Computed properties of Zr6CN3 (R3)

The starting structure is that of Zr3N2 (R-3c), with 1/4 of the N replaced by C in one ordered arrangement.

Our DFT code relaxed the cell in PBE, with our DFT code's soft PAW datasets, plane waves to 420 eV, Gaussian smearing of 0.1 eV. A copy was also relaxed with the machine-learned potential PET-OMAD-S.

Computing times, on virtual CPUs of a shared Intel Xeon (Granite Rapids) server
Method | k-points | One run
PBE (our DFT code) | 7×7×7 | 94 s on 1 CPU
r2SCAN (Quantum ESPRESSO) | 7×7×7 | not given
PET-OMAD-S | n/a | under 1 s on 1 CPU
One run is the wall time to compute the 10-atom cell from scratch, at fixed geometry with those k-points, plus any analysis of its bands, orbitals and charges, which differs between methods.

The density of states is a broadened average over interpolated bands, and can be 20% or more from the value at the Fermi level itself. The formation energy's elemental references include diamond-cubic C. The k-mesh alone can make changes of about 3% in the density of states, so its trend here is hardly resolved.

Property | PBE | PET-OMAD-S
Formation energy (eV/atom) | −1.238 | −1.443
Volume per atom (Å³) | 14.75 | 14.27
Bulk modulus (GPa) | 191 | 176
Density of states at E_F (states/eV per atom) | 0.62 | n/a
Shear modulus (GPa) | 108 | 109
Highest phonon at Γ (cm⁻¹) | 550 | 596

It has no band gap in PBE, and the states at the Fermi level are mainly Zr d.

At 0 K, PBE finds no imaginary vibration at the zone centre.

The crystal is trigonal (R3). Its primitive cell in extended XYZ format, in Å:
10
Lattice="-5.2773 0 -3.2795 -5.2773 -2.8401 1.6397 -5.2773 2.8401 1.6397" pbc="T T T"
C -10.454 0 0
N -2.556 0 0
N -5.372 0 0
N -13.279 0 0
Zr -6.592 1.914 -0.037
Zr -6.592 -0.989 -1.639
Zr -6.592 -0.925 1.676
Zr -9.241 0.934 -1.701
Zr -9.241 1.006 1.659
Zr -9.241 -1.94 0.041